Relaxed structures from a DFT study of interstitial Cl in GeTe (R3m)

They can include metastable forms and reference structures, such as a clean host or a free molecule. Learned potentials proposed many of the starting structures, and made any amorphous part.

A periodic cell (ClGe25Te25, charge -1), relaxed in r2SCAN+rVV10:
51
Lattice="0 0 -10.8076 10.4285 6.0209 -3.6025 0 -12.0418 -3.6025" pbc="T T T"
Ge 10.398 -6.037 -17.842
Te 10.389 -3.566 -16.463
Ge 10.412 -1.204 -14.502
Ge 8.305 -4.828 -14.4
Ge 8.229 2.371 -14.247
Te 2.093 -6.052 -12.989
Te 4.225 -2.39 -13.035
Te 8.36 -2.348 -12.978
Te 6.237 -6.006 -12.891
Te 6.172 1.168 -12.827
Te 8.261 4.77 -12.521
Ge 4.102 -7.243 -10.956
Ge 2.106 -3.662 -10.855
Ge 6.251 -3.552 -10.949
Ge 4.071 -0.028 -10.875
Ge 8.297 0.011 -10.85
Ge 6.259 3.612 -10.797
Ge 10.408 3.587 -10.804
Te 8.414 -4.469 -9.574
Te 2.091 -8.401 -9.412
Te 4.265 -4.848 -9.365
Te 6.234 -1.187 -9.381
Te 0.038 -4.813 -9.328
Te 2.103 -1.266 -9.258
Te 4.075 2.348 -9.322
Te 8.35 2.382 -9.295
Ge 0.035 -9.493 -7.414
Ge 6.219 1.15 -7.361
Ge 2.117 -6.045 -7.296
Ge 4.17 -2.429 -7.301
Ge 2.117 1.216 -7.335
Ge 8.31 -2.365 -7.25
Ge 8.511 4.899 -7.193
Ge 6.181 -6.106 -7.058
Te 6.011 3.469 -5.958
Te 0.045 -7.196 -5.822
Te 2.15 -3.638 -5.781
Te 4.211 -0.015 -5.813
Te 8.366 0.098 -5.763
Te 6.282 -3.59 -5.726
Te 0.014 0.007 -5.732
Te 4.11 -7.278 -5.637
Cl 8.4 4.81 -4.71
Ge 0.059 -4.862 -3.751
Ge 2.239 -1.251 -3.829
Ge 2.013 -8.507 -3.669
Ge 6.261 -1.175 -3.686
Ge 4.166 -4.868 -3.647
Ge 4.109 2.37 -3.641
Te 0.364 -2.53 -2.395
Te 2.029 1.165 -2.184

A periodic cell (ClGe25Te25, charge +1), relaxed in r2SCAN+rVV10:
51
Lattice="0 0 -10.8076 10.4285 6.0209 -3.6025 0 -12.0418 -3.6025" pbc="T T T"
Te 8.419 -7.175 -16.551
Ge 6.312 -8.377 -14.642
Ge 10.386 -1.22 -14.423
Ge 8.17 -4.89 -14.31
Te 0.109 -9.589 -12.968
Te 2.069 -6.036 -12.984
Te 6.072 -6.006 -12.982
Te 4.136 -2.382 -13.026
Te 6.27 1.231 -12.973
Te 8.315 -2.425 -12.932
Te 9.599 -6.444 -12.363
Ge 2.641 -10.387 -11.125
Ge 4.24 -0.061 -11.016
Ge 10.37 -3.677 -10.859
Ge 2.12 -3.645 -10.863
Ge 6.222 -3.641 -10.852
Ge 8.288 -0.084 -10.859
Ge 4.114 -7.142 -10.828
Ge 10.198 3.501 -10.689
Ge 8.261 -7.253 -10.275
Te 4.324 2.471 -9.616
Te 2.228 -1.221 -9.526
Te 6.255 -1.226 -9.352
Te 10.427 -1.237 -9.372
Te 8.229 2.241 -9.353
Te 2.099 -8.373 -9.312
Te 0.018 -4.785 -9.341
Te 4.205 -4.803 -9.307
Te 6.148 -8.482 -9.21
Te 8.304 -4.738 -9.194
Ge 10.393 1.187 -7.275
Ge 4.14 -9.649 -7.206
Ge 2.036 -5.984 -7.226
Ge 6.282 -6.019 -7.217
Ge 4.126 -2.368 -7.225
Ge 8.364 -2.392 -7.18
Ge 6.32 1.128 -7.225
Cl 1.016 0.149 -6.868
Te 4.194 -7.216 -5.756
Te 2.053 -10.853 -5.725
Te 2.026 -3.585 -5.729
Te 6.269 -3.594 -5.723
Te 8.384 0.023 -5.696
Te 4.262 0.069 -5.747
Ge 2.079 -8.405 -3.74
Ge 4.07 -4.831 -3.692
Ge 1.971 -1.207 -3.656
Ge 6.245 -1.208 -3.689
Ge 8.349 2.46 -3.621
Te 0.03 -2.476 -2.008
Ge 0.107 0.051 -0.059

A periodic cell (ClGe25Te25, charge +3), relaxed in r2SCAN+rVV10:
51
Lattice="0 0 -10.8076 10.4285 6.0209 -3.6025 0 -12.0418 -3.6025" pbc="T T T"
Ge 6.307 -8.34 -14.562
Ge 10.371 -1.337 -14.501
Ge 8.144 -4.741 -14.22
Te 4.237 -9.579 -13.051
Te 4.126 -2.322 -13.024
Te 6.261 1.268 -12.987
Te 0.039 -9.635 -12.946
Te 2.089 -6.003 -12.916
Te 6.072 -5.977 -12.931
Te 8.229 -2.256 -12.942
Te 8.382 4.817 -12.931
Te 9.688 -5.62 -11.929
Ge 10.392 3.222 -11.081
Ge 4.28 -0.038 -10.957
Ge 2.166 -3.709 -10.888
Ge 6.215 -3.648 -10.852
Ge 4.153 -7.24 -10.802
Ge 8.272 -0.007 -10.798
Te 0.057 -4.879 -9.458
Te 2.224 -1.18 -9.5
Te 2.036 -8.523 -9.38
Te 8.323 -4.828 -9.415
Te 4.201 -4.835 -9.308
Te 6.278 -1.224 -9.34
Te 8.335 2.491 -9.345
Ge 2.452 1.301 -7.614
Ge 2.091 -5.99 -7.265
Ge 4.185 -9.618 -7.237
Ge 6.276 -6.025 -7.22
Ge 4.149 -2.429 -7.238
Ge 8.342 -2.425 -7.212
Ge 6.263 1.11 -7.23
Ge 0.275 -9.363 -7.136
Ge 8.26 4.454 -7.079
Cl 0.651 -0.319 -6.79
Te 4.204 -7.171 -5.75
Te 2.064 -3.611 -5.765
Te 4.172 0.028 -5.782
Te 2.127 -10.79 -5.669
Te -0.001 -7.016 -5.651
Te 6.271 -3.592 -5.7
Te 8.36 -0.022 -5.75
Te 6.143 3.507 -5.6
Ge 4.079 -4.827 -3.676
Ge 6.205 -1.156 -3.72
Ge 8.352 2.447 -3.653
Ge 2.064 -8.431 -3.63
Ge 0.027 -4.847 -3.597
Ge 2.007 -1.163 -3.614
Te 0.014 -2.432 -2.036
Ge 0.067 -0.008 -0.07

A periodic cell (ClGe25Te25, atomic moments summing to 0.7 μB), relaxed in r2SCAN+rVV10:
51
Lattice="0 0 -10.8076 10.4285 6.0209 -3.6025 0 -12.0418 -3.6025" pbc="T T T"
Te 8.416 -7.171 -16.544
Ge 10.373 -1.194 -14.395
Ge 8.247 -4.913 -14.263
Te 0.072 -9.569 -13.01
Te 2.079 -6.069 -12.983
Te 4.16 -2.417 -13.016
Te 6.286 1.211 -12.975
Te 6.139 -6.044 -12.934
Te 8.315 -2.41 -12.906
Te 9.796 -6.31 -12.336
Ge 4.256 -0.071 -11.052
Ge 2.7 -10.321 -11.037
Ge 6.333 3.644 -11.049
Ge 2.109 -3.678 -10.939
Ge 6.224 -3.641 -10.832
Ge 10.355 -3.646 -10.804
Ge 8.297 -0.045 -10.839
Ge 4.092 -7.194 -10.729
Ge 8.134 -7.302 -10.573
Ge 10.226 3.588 -10.616
Te 2.235 -1.291 -9.63
Te 4.326 2.447 -9.649
Te 6.241 -1.205 -9.356
Te 0.016 -4.767 -9.328
Te 4.18 -4.806 -9.299
Te 10.402 -1.203 -9.33
Te 8.245 2.304 -9.298
Te 2.025 -8.349 -9.197
Te 8.269 -4.803 -9.23
Te 6.055 -8.529 -9.101
Ge 2.025 -5.985 -7.205
Ge 6.291 -6.018 -7.229
Ge 4.128 -2.385 -7.217
Ge 8.356 -2.407 -7.215
Cl 1.061 0.133 -7.174
Ge 6.281 1.151 -7.165
Ge 10.4 1.191 -7.248
Te 2.013 -10.863 -5.707
Te 4.184 -7.205 -5.736
Te 2.042 -3.576 -5.7
Te 6.254 -3.594 -5.723
Te 4.226 0.049 -5.701
Te 8.367 0.016 -5.691
Te 10.393 3.575 -5.679
Ge 2.087 -8.404 -3.76
Ge 4.112 -4.864 -3.665
Ge 6.261 -1.235 -3.68
Ge 1.979 -1.207 -3.648
Ge 4.161 2.403 -3.615
Ge 8.365 2.464 -3.637
Ge 0.102 0.044 -0.117

A periodic cell (ClGe25Te25, charge +2, atomic moments summing to 0.6 μB), relaxed in r2SCAN+rVV10:
51
Lattice="0 0 -10.8076 10.4285 6.0209 -3.6025 0 -12.0418 -3.6025" pbc="T T T"
Te 8.378 -7.194 -16.532
Ge 6.315 -8.389 -14.601
Ge 10.379 -1.239 -14.44
Ge 8.146 -4.908 -14.323
Te 0.038 -9.569 -13.035
Te 2.055 -6.053 -13.002
Te 6.062 -6.019 -12.981
Te 4.137 -2.392 -13.03
Te 6.264 1.228 -12.965
Te 8.343 -2.451 -12.925
Te 9.621 -6.433 -12.398
Ge 4.209 -0.1 -11.031
Ge 2.852 -10.362 -10.876
Ge 2.113 -3.658 -10.879
Ge 6.22 -3.637 -10.857
Ge 8.28 -0.08 -10.886
Ge 4.139 -7.111 -10.847
Ge 10.365 -3.7 -10.846
Ge 10.214 3.519 -10.711
Ge 8.283 -7.243 -10.282
Te 2.197 -1.26 -9.558
Te 4.229 2.426 -9.595
Te 0.013 -4.797 -9.362
Te 6.233 -1.221 -9.391
Te 10.419 -1.239 -9.401
Te 8.239 2.258 -9.371
Te 2.125 -8.288 -9.278
Te 4.213 -4.806 -9.307
Te 6.149 -8.476 -9.233
Te 8.291 -4.743 -9.193
Ge 10.399 1.175 -7.278
Ge 4.139 -9.646 -7.178
Ge 2.043 -5.969 -7.21
Ge 6.257 -6.011 -7.204
Ge 4.122 -2.391 -7.248
Ge 8.358 -2.394 -7.206
Ge 6.352 1.135 -7.236
Cl 1.06 0.345 -6.942
Te 2.052 -10.854 -5.717
Te 4.175 -7.216 -5.748
Te 6.256 -3.59 -5.738
Te 2.031 -3.547 -5.728
Te 4.347 0.023 -5.681
Te 8.391 0.038 -5.7
Ge 2.023 -8.411 -3.765
Ge 4.055 -4.851 -3.7
Ge 1.967 -1.218 -3.642
Ge 6.28 -1.237 -3.633
Ge 8.345 2.434 -3.618
Te 0.028 -2.482 -2.006
Ge 0.062 0.028 -0.051

A periodic cell (ClGe25Te25, charge +2, atomic moments summing to 0.6 μB), relaxed in r2SCAN+rVV10:
51
Lattice="0 0 -10.8076 10.4285 6.0209 -3.6025 0 -12.0418 -3.6025" pbc="T T T"
Ge 8.335 -4.89 -14.462
Ge 2.042 -8.423 -14.366
Ge 10.39 5.981 -14.398
Te 6.33 1.175 -13.054
Te 4.15 -2.491 -13.031
Te 8.408 -2.487 -13.031
Te 4.18 -9.597 -12.898
Te 2.094 -6.061 -12.852
Te 6.275 -6.056 -12.919
Te 8.384 4.747 -12.933
Te 0.074 -9.704 -12.827
Ge 6.258 -3.688 -11.08
Ge 8.875 0.274 -10.963
Ge 0.045 -7.224 -10.917
Ge 2.251 -3.561 -10.936
Ge 10.309 -3.604 -10.879
Ge 3.721 0.249 -10.876
Ge 6.268 3.545 -10.861
Ge 4.162 -7.216 -10.788
Ge 8.332 -7.205 -10.809
Te 6.322 -0.61 -10.737
Te 0.162 -4.796 -9.422
Te 4.263 -4.786 -9.37
Te 2.128 -8.432 -9.299
Te 8.332 -4.77 -9.34
Te 2.137 -1.225 -9.262
Te 8.418 2.439 -9.307
Cl 6.108 -1.622 -8.307
Ge 4.068 -9.648 -7.294
Ge 2.122 -6.106 -7.192
Ge 6.23 -6.105 -7.187
Ge 0.012 -2.388 -7.177
Ge 2.068 1.152 -7.172
Ge 6.224 1.178 -7.153
Ge 8.338 -2.554 -7.079
Ge 4.062 -2.542 -7.051
Te 2.003 -10.823 -5.836
Te 0.043 -7.262 -5.707
Te 4.197 -7.299 -5.704
Te 0.018 -0.033 -5.689
Te 6.288 3.576 -5.721
Te 6.244 -3.756 -5.59
Te 4.158 -0.062 -5.623
Te 8.345 -0.053 -5.627
Te 1.995 -3.724 -5.542
Ge 8.534 2.413 -3.769
Ge 6.308 -1.277 -3.747
Ge 2.078 -1.236 -3.733
Ge 4.132 -4.877 -3.646
Ge 0.016 -4.841 -3.572
Te 0.007 -2.424 -2.083

A periodic cell (ClGe25Te25, charge +2, atomic moments summing to 0.6 μB), relaxed in r2SCAN+rVV10:
51
Lattice="0 0 -10.8076 10.4285 6.0209 -3.6025 0 -12.0418 -3.6025" pbc="T T T"
Ge 10.355 -6.018 -17.939
Te 10.417 -3.608 -16.526
Te 8.298 -7.232 -16.414
Ge 8.269 -4.736 -14.457
Ge 6.218 -8.435 -14.445
Ge 10.354 -1.172 -14.425
Ge 8.114 2.378 -14.26
Te 4.234 -2.384 -13.097
Te 2.154 -6.105 -13.006
Te 6.208 -5.958 -12.988
Te 8.305 -2.341 -12.97
Te 10.397 -5.993 -12.905
Te 6.113 1.16 -12.798
Te 10.315 1.188 -12.823
Ge 7.998 -7.036 -10.988
Ge 2.029 -10.791 -10.868
Ge 4.02 -7.25 -10.823
Ge 6.172 -3.592 -10.809
Ge 10.331 -3.525 -10.841
Ge 4.104 -0.029 -10.811
Ge 8.272 0.064 -10.807
Ge 10.388 3.671 -10.823
Ge 2.059 -3.682 -10.457
Te 6.081 -8.368 -9.425
Te 2.017 -8.42 -9.318
Te 8.275 -4.734 -9.331
Te 6.205 -1.186 -9.274
Te 10.371 -1.166 -9.277
Te 4.119 2.378 -9.313
Te 8.287 2.444 -9.289
Te 4.239 -4.891 -9.203
Te 2.016 -1.199 -9.17
Ge 4.236 -2.342 -7.274
Ge 6.326 1.304 -7.346
Ge 4.106 -9.574 -7.234
Ge 1.996 -6.048 -7.222
Ge 6.231 -6.023 -7.197
Ge 8.309 -2.332 -7.197
Te 2.061 -10.766 -5.829
Te 2.089 -3.621 -5.768
Te 4.258 0.075 -5.829
Te 4.134 -7.223 -5.737
Te 6.263 -3.6 -5.695
Te 8.364 0.085 -5.709
Cl 9.205 3.726 -5.519
Ge 2.252 -0.817 -4.072
Ge 6.425 -1.026 -3.856
Ge 2.068 -8.45 -3.679
Ge 4.16 -4.803 -3.726
Ge 0.363 -4.67 -3.687
Te 1.357 -2.484 -2.106

A periodic cell (ClGe25Te25, charge +1), relaxed in r2SCAN+rVV10:
51
Lattice="0 0 -10.8076 10.4285 6.0209 -3.6025 0 -12.0418 -3.6025" pbc="T T T"
Te 8.335 -7.149 -16.428
Ge 6.391 -1.261 -14.477
Ge 8.381 -4.791 -14.413
Ge 8.286 2.384 -13.905
Te 0.028 -9.674 -13.018
Te 2.066 -5.966 -12.988
Te 6.302 -6 -12.959
Te 4.387 -2.336 -13.02
Te 8.439 -2.38 -12.942
Te 6.188 1.163 -12.845
Ge 2.101 -10.809 -10.961
Ge 0.005 -7.23 -10.914
Ge 4.086 -7.215 -10.939
Ge 1.973 -3.63 -10.857
Ge 6.243 -3.595 -10.937
Ge 4.146 -0.024 -10.853
Ge 8.204 -7.266 -10.788
Ge 8.35 0.029 -10.842
Ge 6.268 3.614 -10.849
Te 6.105 -8.39 -9.459
Te 2.106 -8.423 -9.404
Te 4.16 -4.777 -9.441
Te 8.367 -4.838 -9.377
Te 6.275 -1.185 -9.384
Te 4.197 2.411 -9.384
Te 8.405 2.447 -9.384
Te 2.074 -1.218 -9.341
Te 0.048 -4.879 -9.221
Ge 6.353 1.271 -7.488
Ge 4.213 -2.442 -7.382
Ge 0.013 -9.632 -7.251
Ge 4.165 -9.499 -7.277
Ge 6.255 -6.027 -7.297
Ge 8.32 -2.491 -7.313
Ge 0.123 -2.35 -7.275
Ge 2.123 -5.999 -7.225
Ge 10.261 1.123 -7.164
Te 4.355 0.078 -6.021
Te 2.186 -10.731 -5.808
Te 2.198 -3.571 -5.808
Te 6.288 -3.624 -5.777
Te 8.291 -0.157 -5.843
Te 0.041 -7.186 -5.74
Te 4.238 -7.181 -5.736
Te 0.141 0.026 -5.738
Te 9.505 3.139 -5.252
Ge 2.61 -0.748 -4.05
Ge 2.068 -8.386 -3.674
Ge 4.184 -4.745 -3.654
Ge 10.361 5.936 -3.691
Cl 1.204 -2.066 -2.784

A periodic cell (ClGe25Te25, charge +1), relaxed in r2SCAN+rVV10:
51
Lattice="0 0 -10.8076 10.4285 6.0209 -3.6025 0 -12.0418 -3.6025" pbc="T T T"
Ge 6.362 -8.366 -14.696
Ge 8.201 -4.891 -14.409
Te 6.102 -6 -13.076
Te 2.107 -6.021 -12.994
Te 8.397 -2.464 -12.972
Te 4.176 -2.383 -13.012
Te 6.27 1.194 -12.971
Te 8.41 4.827 -12.978
Te 0.16 -9.64 -12.916
Te 9.514 -6.531 -12.462
Ge 2.607 -10.448 -11.275
Ge 4.217 -0.036 -10.961
Ge 4.168 -7.114 -10.876
Ge 10.377 -3.716 -10.862
Ge 6.259 -3.641 -10.884
Ge 8.32 -0.121 -10.922
Ge 0.021 -7.26 -10.843
Ge 2.127 -3.597 -10.813
Ge 0.108 0.026 -10.85
Ge 10.267 3.515 -10.788
Te 4.386 2.486 -9.598
Te 8.3 2.228 -9.467
Te 2.218 -8.35 -9.408
Te 2.208 -1.157 -9.37
Te 6.302 -1.248 -9.371
Te 0.042 -4.798 -9.343
Te 4.252 -4.79 -9.331
Te 8.347 -4.76 -9.192
Ge 2.072 -5.988 -7.266
Ge 4.187 -2.364 -7.256
Ge 6.42 1.113 -7.262
Ge 6.267 -6.047 -7.245
Ge 8.396 -2.414 -7.19
Ge 8.289 4.776 -6.668
Cl 1.286 0.371 -6.222
Te 0.043 -7.283 -5.797
Te 4.2 -7.243 -5.77
Te 2.078 -3.568 -5.774
Te 6.314 -3.627 -5.75
Te 4.434 0.036 -5.792
Te 8.471 0 -5.712
Te 6.183 3.543 -5.631
Ge 2.121 -8.428 -3.735
Ge 0.012 -4.851 -3.691
Ge 4.08 -4.815 -3.736
Ge 6.264 -1.216 -3.704
Ge 1.988 -1.258 -3.612
Ge 4.129 2.354 -3.627
Ge 8.347 2.408 -3.632
Te 2.08 1.167 -2.099
Te 0.05 -2.496 -1.985

A periodic cell (ClGe25Te25, atomic moments summing to 0.7 μB), relaxed in r2SCAN+rVV10:
51
Lattice="0 0 -10.8076 10.4285 6.0209 -3.6025 0 -12.0418 -3.6025" pbc="T T T"
Te 10.396 -3.641 -16.55
Ge 8.31 -4.82 -14.539
Te 10.341 1.27 -13.07
Te 6.279 -6.036 -12.984
Te 10.395 -5.977 -13.028
Te 4.187 -2.416 -12.986
Te 8.38 -2.408 -12.983
Te 6.292 1.117 -13.032
Te 8.385 4.84 -13.011
Te 2.069 -6.049 -12.855
Ge 6.269 -3.627 -11.004
Ge 4.163 -7.254 -10.944
Ge 0.016 -7.236 -10.92
Ge 2.077 -3.631 -10.941
Ge 10.374 -3.65 -10.912
Ge 8.293 -0.057 -10.919
Ge 4.128 -0.028 -10.919
Ge 6.271 3.524 -10.851
Ge 10.369 3.594 -10.919
Te 2.118 -8.574 -9.473
Te 4.279 -4.773 -9.547
Te 8.349 -4.843 -9.408
Te 2.098 -1.234 -9.435
Te 6.247 -1.215 -9.411
Te 4.184 2.364 -9.384
Te 8.474 2.336 -9.324
Te 10.171 -1.367 -9.245
Cl 2.216 -5.976 -7.659
Ge 6.282 -6.073 -7.341
Ge 8.307 -2.451 -7.347
Ge 4.154 -2.401 -7.338
Ge 2.061 1.179 -7.342
Ge 6.248 1.157 -7.305
Ge 8.318 4.762 -7.314
Ge 10.334 1.15 -7.197
Te 4.232 -0.011 -5.809
Te 6.251 3.607 -5.837
Te 10.418 3.617 -5.783
Te 2.104 -10.721 -5.724
Te 4.564 -7.492 -5.694
Te 6.165 -3.688 -5.744
Te 2.069 -3.186 -5.689
Te 8.32 -0.047 -5.737
Ge 2.187 -5.996 -5.352
Ge 4.266 -4.787 -3.651
Ge 6.254 -1.269 -3.73
Ge 2.036 -1.181 -3.653
Ge 4.141 2.329 -3.719
Ge 8.33 2.364 -3.742
Ge 10.401 5.999 -3.704
Ge 2.011 -8.51 -3.598

A periodic cell (ClGe25Te25, charge -1), relaxed in r2SCAN+rVV10:
51
Lattice="0 0 -10.8076 10.4285 6.0209 -3.6025 0 -12.0418 -3.6025" pbc="T T T"
Ge 6.237 -8.394 -14.516
Ge 8.321 -4.824 -14.527
Te 0.023 -9.613 -13.065
Te 2.102 -6.056 -13.046
Te 8.439 4.861 -13.01
Te 6.3 -5.873 -12.938
Te 3.824 -2.627 -12.926
Te 8.75 -2.563 -12.888
Te 10.356 1.146 -12.907
Te 6.346 1.616 -12.912
Ge 6.261 -1.199 -12.494
Ge 8.314 -7.23 -10.97
Ge 2.07 -3.638 -10.998
Ge 0.059 -7.251 -10.919
Ge 4.18 -7.229 -10.931
Ge 8.494 0.068 -10.91
Ge 6.216 -3.661 -10.819
Ge 4.118 -0.04 -10.824
Te 2.182 -8.391 -9.408
Te 4.165 -4.827 -9.379
Te 8.381 -4.821 -9.418
Te 2.093 -1.23 -9.376
Te 4.202 2.415 -9.424
Te 8.372 2.436 -9.388
Te 6.267 -1.216 -9.199
Ge 6.252 -6.038 -7.372
Ge 4.209 -2.406 -7.359
Ge 8.328 -2.418 -7.361
Ge 2.093 1.185 -7.366
Ge 6.264 1.17 -7.355
Ge 10.405 1.177 -7.403
Ge 0.027 -9.688 -7.304
Ge 2.073 -6.016 -7.335
Ge 0.009 -2.442 -7.332
Te 4.164 -7.205 -5.851
Te 6.28 -3.748 -5.91
Te 0.029 -0.034 -5.851
Te 8.434 0.039 -5.886
Te 4.088 0.061 -5.902
Te 6.3 3.595 -5.861
Te 0.055 -7.232 -5.786
Te 2.135 -3.601 -5.775
Te 10.422 3.625 -5.839
Cl 6.292 -1.213 -4.011
Ge 2.08 -8.477 -3.767
Ge 4.099 -4.879 -3.752
Ge 2.016 -1.261 -3.753
Ge 4.161 2.367 -3.724
Ge 8.373 2.455 -3.73
Te 2.252 1.136 -2.126
Ge 0.019 -0.014 -0.118

A periodic cell (ClGe25Te25, charge -1), relaxed in r2SCAN+rVV10:
51
Lattice="0 0 -10.8076 10.4285 6.0209 -3.6025 0 -12.0418 -3.6025" pbc="T T T"
Ge 8.328 -4.862 -14.513
Ge 2.134 -8.499 -14.438
Te 4.304 -2.444 -12.958
Te 0.154 -9.68 -12.859
Te 2.193 -6.125 -12.895
Te 6.364 -6.115 -12.939
Te 8.503 -2.441 -12.899
Te 6.415 1.179 -12.926
Te 8.501 4.741 -12.889
Ge 4.273 -7.325 -10.957
Ge 2.176 -3.739 -10.958
Ge 6.331 -3.672 -10.959
Ge 8.408 -0.071 -10.968
Ge 4.319 -0.046 -11.048
Ge 6.265 3.526 -10.871
Ge 2.019 -10.727 -10.758
Ge 0.047 -7.207 -10.845
Ge 10.337 3.568 -10.748
Te 2.183 -1.212 -9.715
Te 4.321 -5.051 -9.522
Te 6.463 -1.214 -9.475
Te 8.41 -4.823 -9.368
Te 4.282 2.252 -9.376
Te 2.204 -8.413 -9.299
Te 0.197 -4.803 -9.282
Te 8.415 2.331 -9.295
Cl 4.431 -2.644 -7.645
Ge 0.021 -9.656 -7.258
Ge 8.383 4.786 -7.271
Ge 6.31 -6.045 -7.174
Ge 6.33 1.148 -7.179
Ge 2.089 -6.049 -7.145
Ge 8.335 -2.497 -7.133
Ge 2.654 -1.484 -6.85
Te 0.094 -7.269 -5.69
Te 6.427 3.564 -5.681
Te 4.328 -7.206 -5.63
Te 8.413 -0.09 -5.614
Te 0.067 0.007 -5.566
Te 6.522 -3.739 -5.481
Te 4.447 0.18 -5.46
Te 2.013 -3.842 -5.419
Ge 0.039 -4.877 -3.662
Ge 4.196 -4.889 -3.651
Ge 6.373 -1.24 -3.695
Ge 8.425 2.338 -3.678
Ge 4.214 2.416 -3.664
Ge 2.074 -1.244 -3.57
Te 0.067 -2.472 -2.092
Te 2.207 1.198 -2.138
Ge 0.017 -0.034 -0.1

A periodic cell (ClGe50Te50, charge -1), relaxed in r2SCAN+rVV10:
101
Lattice="10.4285 -6.0209 -7.205 0 12.0418 -7.205 10.4285 6.0209 7.205" pbc="T T T"
Ge 10.444 3.537 -10.84
Ge 8.389 7.153 -10.848
Ge 12.536 7.167 -10.83
Te 12.513 2.477 -9.358
Te 10.458 6.026 -9.381
Te 6.259 6.121 -9.356
Te 14.604 6.067 -9.352
Te 12.568 9.68 -9.367
Te 16.688 9.651 -9.375
Te 10.444 -1.143 -9.338
Te 8.336 2.471 -9.341
Te 3.817 9.472 -9.259
Te 8.697 9.472 -9.242
Ge 10.463 1.169 -7.336
Ge 8.356 4.768 -7.245
Ge 12.535 4.799 -7.187
Ge 10.465 8.372 -7.233
Ge 14.609 8.364 -7.183
Ge 12.544 11.987 -7.25
Ge 6.271 8.383 -7.127
Ge 4.163 11.969 -7.091
Ge 8.385 11.967 -7.103
Te 8.438 0.098 -5.879
Te 10.427 -3.56 -5.775
Te 12.52 0.066 -5.769
Te 6.26 3.668 -5.785
Te 10.436 3.678 -5.775
Te 14.607 10.875 -5.788
Te 18.772 10.879 -5.784
Te 14.606 3.682 -5.718
Te 12.591 7.241 -5.657
Te 4.159 7.282 -5.734
Te 8.372 7.284 -5.738
Te 16.688 7.278 -5.715
Te 2.06 10.86 -5.717
Te 10.469 10.857 -5.722
Te 6.266 10.873 -5.56
Cl 6.271 -1.112 -4.02
Ge 10.491 -1.273 -3.652
Ge 4.153 2.451 -3.66
Ge 8.377 2.451 -3.654
Ge 14.638 -1.255 -3.632
Ge 12.5 2.34 -3.616
Ge 16.699 2.359 -3.621
Ge 2.067 6.027 -3.638
Ge 6.267 5.985 -3.624
Ge 10.467 6.025 -3.639
Ge 14.588 5.974 -3.616
Ge 18.797 5.974 -3.61
Ge 4.192 9.586 -3.617
Ge 8.337 9.582 -3.613
Ge 12.521 9.557 -3.636
Ge 16.696 9.61 -3.606
Ge 6.266 13.208 -3.595
Ge 10.418 13.186 -3.627
Ge 14.566 13.17 -3.643
Te 10.399 1.249 -2.152
Te 14.586 1.239 -2.166
Te 18.798 1.236 -2.165
Te 4.15 4.929 -2.16
Te 8.372 4.928 -2.16
Te 10.442 8.49 -2.153
Te 12.489 12.046 -2.177
Te 10.379 15.697 -2.165
Te 2.127 1.246 -2.146
Te 6.259 1.659 -2.101
Te 12.509 4.879 -2.134
Te 16.692 4.876 -2.13
Te 6.258 8.484 -2.141
Te 14.614 8.49 -2.138
Te 8.346 12.086 -2.143
Ge 6.25 -1.228 -1.75
Ge 16.696 -0.032 -0.082
Ge 14.622 3.584 -0.067
Ge 18.762 3.586 -0.065
Ge 12.498 7.194 -0.124
Ge 16.691 7.158 -0.085
Ge 2.092 3.558 -0.033
Ge 6.271 3.601 -0.019
Ge 10.44 3.561 -0.042
Ge 4.187 7.202 0.012
Ge 8.342 7.208 0.009
Ge 6.264 10.793 0.006
Ge 10.425 10.82 0.012
Ge 14.605 10.794 -0.037
Ge 8.345 14.386 0.022
Ge 12.502 14.393 -0.02
Ge 10.421 18.012 -0.036
Te 16.687 2.321 1.323
Te 14.513 6.117 1.335
Te 4.176 2.44 1.446
Te 8.355 2.439 1.443
Te 12.522 2.46 1.422
Te 10.428 6.089 1.435
Te 12.514 9.705 1.434
Te 6.262 6.169 1.502
Te 8.347 9.706 1.486
Te 10.361 13.261 1.541
Ge 12.453 4.748 3.543
Ge 8.32 4.765 3.566
Ge 10.472 8.361 3.592
